Relaxed structures: PaSb2

The outermost plane of Sb on both faces of a (100) film of PaSb2 was replaced by P, As or Pb. The film has 12 atoms in its cell. They relaxed, at the in-plane lattice that an earlier step gave it.

A (100) film of PaSb2, about 9 Å thick, relaxed in PBEsol:
12
Lattice="4.2831 0 0 0 8.6041 0 0 0 19.4248" pbc="T T F"
Sb 0 3.158 6.378
Sb 2.142 8.249 6.351
Pa 0 6.072 6.915
Pa 2.142 2.304 8.347
Sb 0 8.566 8.667
Sb 2.142 5.462 8.957
Sb 0 3.142 10.468
Sb 2.142 0.038 10.758
Pa 0 6.3 11.078
Pa 2.142 2.532 12.51
Sb 2.142 5.446 13.047
Sb 0 0.355 13.074

A (100) film of PaSb2, about 9 Å thick, with P for the outermost Sb, relaxed in PBEsol:
12
Lattice="4.2831 0 0 0 8.6041 0 0 0 19.7231" pbc="T T F"
P 2.142 7.592 6.714
P 0 3.297 6.961
Pa 0 6.009 7.138
Pa 2.142 2.365 8.38
Sb 0 8.526 8.847
Sb 2.142 5.424 9.231
Sb 0 3.18 10.492
Sb 2.142 0.079 10.876
Pa 0 6.24 11.343
Pa 2.142 2.595 12.585
P 2.142 5.307 12.762
P 0 1.013 13.009

A (100) film of PaSb2, about 9 Å thick, with As for the outermost Sb, relaxed in PBEsol:
12
Lattice="4.2831 0 0 0 8.6041 0 0 0 19.7231" pbc="T T F"
As 2.142 7.915 6.699
As 0 3.305 6.832
Pa 0 6.074 7.13
Pa 2.142 2.317 8.387
Sb 0 8.549 8.854
Sb 2.142 5.438 9.2
Sb 0 3.166 10.523
Sb 2.142 0.055 10.87
Pa 0 6.287 11.336
Pa 2.142 2.53 12.593
As 2.142 5.299 12.891
As 0 0.689 13.024

A (100) film of PaSb2, about 9 Å thick, with Pb for the outermost Sb, spin-polarized, relaxed in PBEsol:
12
Lattice="4.2831 0 0 0 8.6041 0 0 0 19.7231" pbc="T T F"
Pb 2.142 0.066 6.375
Pb 0 2.993 6.374
Pa 0 6.047 6.898
Pa 2.142 2.37 8.741
Sb 0 8.6 8.684
Sb 2.142 5.505 8.901
Sb 0 3.099 10.822
Sb 2.142 0.004 11.039
Pa 0 6.234 10.982
Pa 2.142 2.557 12.825
Pb 2.142 5.611 13.349
Pb 0 8.538 13.348
